Relaxed structures: AlB3N4

A uniaxial stress strained AlB3N4 along [111]. Positive strain is tensile. The atoms and the rest of the lattice relaxed, so that the only stress is the imposed one.

AlB3N4 (P-43m), +1.5% uniaxial strain along [111], relaxed in PBE (VASP):
{"group": "R3m", "cell": {"a": 5.419, "c": 6.75}, "sites": [["Al", "3a", 0, 0, 0.0023], ["B", "9b", 0.167, 0.3341, 0.3327], ["N", "3a", 0, 0, 0.2687], ["N", "9b", 0.0241, 0.5121, 0.2436]]}

AlB3N4 (P-43m), +3% uniaxial strain along [111], relaxed in PBE (VASP):
{"group": "R3m", "cell": {"a": 5.408, "c": 6.85}, "sites": [["Al", "3a", 0, 0, 0.0044], ["B", "9b", 0.1675, 0.3349, 0.3318], ["N", "3a", 0, 0, 0.269], ["N", "9b", 0.0238, 0.5119, 0.2438]]}

AlB3N4 (P-43m), +4.5% uniaxial strain along [111], relaxed in PBE (VASP):
{"group": "R3m", "cell": {"a": 5.398, "c": 6.95}, "sites": [["Al", "3a", 0, 0, 0.0063], ["B", "9b", 0.168, 0.336, 0.3304], ["N", "3a", 0, 0, 0.2693], ["N", "9b", 0.0236, 0.5118, 0.2444]]}

AlB3N4 (P-43m), +4.5% uniaxial strain along [111], other dimensions held, relaxed in PBE (VASP):
{"group": "R3m", "cell": {"a": 5.43, "c": 6.95}, "sites": [["Al", "3a", 0, 0, 0.0054], ["B", "9b", 0.1679, 0.3357, 0.3306], ["N", "3a", 0, 0, 0.269], ["N", "9b", 0.0236, 0.5118, 0.2446]]}
